Relaxed structures: Fe2Co

Films of Fe2Co with (110) faces were cut to different thicknesses. Each has the bulk's composition, and bare surfaces. Indices refer to the conventional cell of the ordered crystal (Cmme). On the cubic axes of the simpler crystal in which Fe and Co aren't told apart, (110) is of the type {211}. The in-plane lattice was held at the bulk's, and all atoms relaxed.

Fe2Co (Cmme), spin-polarized, relaxed in PBE (GPAW):
{"group": "Cmme", "cell": {"a": 2.842, "b": 4.028, "c": 12.096}, "sites": [["Co", "4g", 0, 0.25, 0.0829], ["Fe", "4g", 0, 0.25, 0.4159], ["Fe", "4g", 0, 0.25, 0.7524]]}

The (110) surface of Fe2Co (Cmme), 3.5 Å film, spin-polarized, relaxed in PBE (GPAW):
9
Lattice="12.0976 0 0 0 2.4647 0 0 0 15.3144" pbc="T T F"
Fe 5.005 0.117 6.565
Fe 9.153 0.07 6.581
Co 0.979 0.397 6.577
Fe 2.938 1.649 7.657
Fe 7.066 1.649 7.657
Co 11.153 1.649 7.657
Co 0.979 0.436 8.737
Fe 5.005 0.716 8.75
Fe 9.153 0.763 8.733

The (110) surface of Fe2Co (Cmme), 4.6 Å film, spin-polarized, relaxed in PBE (GPAW):
12
Lattice="12.0976 0 0 0 2.4647 0 0 0 16.4716" pbc="T T F"
Fe 5.098 0.144 6.511
Fe 9.106 0.134 6.655
Co 0.963 0.065 6.809
Co 11.092 1.307 7.542
Fe 3.061 1.542 7.534
Fe 7.062 1.648 7.646
Fe 5.036 0.831 8.826
Fe 9.036 0.937 8.937
Co 1.006 1.172 8.929
Co 11.135 2.414 9.663
Fe 2.992 2.345 9.817
Fe 7 2.335 9.961

The (110) surface of Fe2Co (Cmme), 5.8 Å film, spin-polarized, relaxed in PBE (GPAW):
15
Lattice="12.0976 0 0 0 2.4647 0 0 0 17.6288" pbc="T T F"
Fe 9.125 0.094 6.547
Fe 5.044 0.159 6.517
Co 0.953 0.139 6.617
Fe 3.003 1.647 7.591
Fe 7.066 1.618 7.587
Co 11.093 1.656 7.632
Co 1.037 0.83 8.814
Fe 5.031 0.83 8.814
Fe 9.088 0.83 8.814
Fe 3.003 0.012 10.038
Fe 7.066 0.041 10.042
Co 11.093 0.004 9.996
Co 0.953 1.52 11.012
Fe 5.044 1.501 11.111
Fe 9.125 1.565 11.082
